Relaxed structures: HfTa5C6

One point defect at a time was put into HfTa5C6: Hf vacancy; Ta-on-Hf antisite; Ta vacancy (site 2 of 3). The perfect cell has 48 atoms. Its lattice was held, and the atoms relaxed.

A neutral Hf vacancy in HfTa5C6 (P-3m1), 48-atom cell, relaxed in r2SCAN:
{"group": "P-3m1", "cell": {"a": 6.347, "c": 15.552}, "sites": [["C", "2c", 0, 0, 0.2523], ["C", "2d", "1/3", "2/3", 0.4173], ["C", "2d", "1/3", "2/3", 0.9127], ["C", "6i", 0.0022, 0.5011, 0.7471], ["C", "6i", 0.1673, 0.3346, 0.5825], ["C", "6i", 0.17, 0.34, 0.0918], ["Hf", "3e", 0, 0.5, 0], ["Ta", "1b", 0, 0, 0.5], ["Ta", "2d", "1/3", "2/3", 0.1737], ["Ta", "2d", "1/3", "2/3", 0.6664], ["Ta", "3f", 0, 0.5, 0.5], ["Ta", "6i", 0.1629, 0.3257, 0.8343], ["Ta", "6i", 0.1655, 0.331, 0.3358]]}

A neutral Hf vacancy in HfTa5C6 (P-3m1), 48-atom cell, relaxed in PBEsol:
{"group": "P-3m1", "cell": {"a": 6.315, "c": 15.464}, "sites": [["C", "2c", 0, 0, 0.2522], ["C", "2d", "1/3", "2/3", 0.4172], ["C", "2d", "1/3", "2/3", 0.9126], ["C", "6i", 0.0019, 0.5009, 0.7474], ["C", "6i", 0.1672, 0.3344, 0.5826], ["C", "6i", 0.1694, 0.3388, 0.091], ["Hf", "3e", 0, 0.5, 0], ["Ta", "1b", 0, 0, 0.5], ["Ta", "2d", "1/3", "2/3", 0.1732], ["Ta", "2d", "1/3", "2/3", 0.6661], ["Ta", "3f", 0, 0.5, 0.5], ["Ta", "6i", 0.1634, 0.3268, 0.8338], ["Ta", "6i", 0.1656, 0.3313, 0.3356]]}

A neutral Ta-on-Hf antisite in HfTa5C6 (P-3m1), 48-atom cell, relaxed in r2SCAN:
{"group": "P-3m1", "cell": {"a": 6.347, "c": 15.552}, "sites": [["C", "2c", 0, 0, 0.2523], ["C", "2d", "1/3", "2/3", 0.4172], ["C", "2d", "1/3", "2/3", 0.9121], ["C", "6i", 0.0006, 0.5003, 0.2521], ["C", "6i", 0.1645, 0.3289, 0.0866], ["C", "6i", 0.1667, 0.3333, 0.5827], ["Hf", "3e", 0, 0.5, 0], ["Ta", "1a", 0, 0, 0], ["Ta", "1b", 0, 0, 0.5], ["Ta", "2d", "1/3", "2/3", 0.1686], ["Ta", "2d", "1/3", "2/3", 0.6655], ["Ta", "3f", 0, 0.5, 0.5], ["Ta", "6i", 0.1663, 0.3325, 0.8303], ["Ta", "6i", 0.1664, 0.3329, 0.3342]]}

A neutral Ta-on-Hf antisite in HfTa5C6 (P-3m1), 48-atom cell, relaxed in PBEsol:
{"group": "P-3m1", "cell": {"a": 6.315, "c": 15.464}, "sites": [["C", "2c", 0, 0, 0.2523], ["C", "2d", "1/3", "2/3", 0.4172], ["C", "2d", "1/3", "2/3", 0.9121], ["C", "6i", 0.0005, 0.5003, 0.252], ["C", "6i", 0.1645, 0.329, 0.0865], ["C", "6i", 0.1667, 0.3333, 0.5827], ["Hf", "3e", 0, 0.5, 0], ["Ta", "1a", 0, 0, 0], ["Ta", "1b", 0, 0, 0.5], ["Ta", "2d", "1/3", "2/3", 0.1685], ["Ta", "2d", "1/3", "2/3", 0.6654], ["Ta", "3f", 0, 0.5, 0.5], ["Ta", "6i", 0.1663, 0.3327, 0.8304], ["Ta", "6i", 0.1665, 0.333, 0.3343]]}

A neutral Ta vacancy (site 2 of 3) in HfTa5C6 (P-3m1), 48-atom cell, relaxed in r2SCAN:
{"group": "P3m1", "cell": {"a": 6.347, "c": 15.552}, "sites": [["C", "1a", 0, 0, 0.0898], ["C", "1a", 0, 0, 0.5813], ["C", "1b", "1/3", "2/3", 0.2536], ["C", "1b", "1/3", "2/3", 0.7468], ["C", "1c", "2/3", "1/3", 0.417], ["C", "1c", "2/3", "1/3", 0.9117], ["C", "3d", 0.0008, 0.5004, 0.0888], ["C", "3d", 0.1667, 0.3335, 0.9119], ["C", "3d", 0.1706, 0.3413, 0.4192], ["C", "3d", 0.3344, 0.1672, 0.7472], ["C", "3d", 0.3414, 0.1707, 0.2512], ["C", "3d", 0.501, 0.002, 0.5818], ["Hf", "1b", "1/3", "2/3", 0.0017], ["Hf", "3d", 0.3329, 0.1664, 0.0001], ["Ta", "1a", 0, 0, 0.8312], ["Ta", "1b", "1/3", "2/3", 0.5063], ["Ta", "1c", "2/3", "1/3", 0.1658], ["Ta", "1c", "2/3", "1/3", 0.6614], ["Ta", "3d", 0.0007, 0.5004, 0.3349], ["Ta", "3d", 0.1635, 0.327, 0.1745], ["Ta", "3d", 0.1651, 0.3303, 0.6661], ["Ta", "3d", 0.3243, 0.1622, 0.4945], ["Ta", "3d", 0.5004, 0.0009, 0.8294]]}

A neutral Ta vacancy (site 2 of 3) in HfTa5C6 (P-3m1), 48-atom cell, relaxed in PBEsol:
{"group": "P3m1", "cell": {"a": 6.315, "c": 15.464}, "sites": [["C", "1a", 0, 0, 0.0896], ["C", "1a", 0, 0, 0.5813], ["C", "1b", "1/3", "2/3", 0.2535], ["C", "1b", "1/3", "2/3", 0.7469], ["C", "1c", "2/3", "1/3", 0.417], ["C", "1c", "2/3", "1/3", 0.9118], ["C", "3d", 0.0008, 0.5004, 0.0889], ["C", "3d", 0.1668, 0.3336, 0.912], ["C", "3d", 0.1698, 0.3396, 0.4185], ["C", "3d", 0.3343, 0.1672, 0.7472], ["C", "3d", 0.3398, 0.1699, 0.2517], ["C", "3d", 0.5008, 0.0016, 0.5816], ["Hf", "1b", "1/3", "2/3", 0.0016], ["Hf", "3d", 0.3329, 0.1664, 0.0002], ["Ta", "1a", 0, 0, 0.831], ["Ta", "1b", "1/3", "2/3", 0.5053], ["Ta", "1c", "2/3", "1/3", 0.1662], ["Ta", "1c", "2/3", "1/3", 0.662], ["Ta", "3d", 0.0005, 0.5003, 0.335], ["Ta", "3d", 0.1639, 0.3278, 0.174], ["Ta", "3d", 0.1655, 0.331, 0.6657], ["Ta", "3d", 0.3258, 0.1629, 0.4953], ["Ta", "3d", 0.5003, 0.0006, 0.8295]]}
